Relaxed structures: BiSbCr2O6

In BiSbCr2O6, every Sb atom was replaced by P, As, Y or In. Each began in the structure of BiSbCr2O6, and the atoms and the lattice relaxed within its symmetry.

YBiCr2O6 (R3), held on the lattice of BiSbCr2O6, spin-polarized, relaxed in PBE (Quantum ESPRESSO):
{"group": "R3", "cell": {"a": 5.566, "c": 14.372}, "sites": [["Bi", "3a", 0, 0, 0.1159], ["Cr", "3a", 0, 0, 0.3997], ["Cr", "3a", 0, 0, 0.598], ["O", "9b", 0.0072, 0.6683, 0.9967], ["O", "9b", 0.0273, 0.2746, 0.499], ["Y", "3a", 0, 0, 0.8995]]}
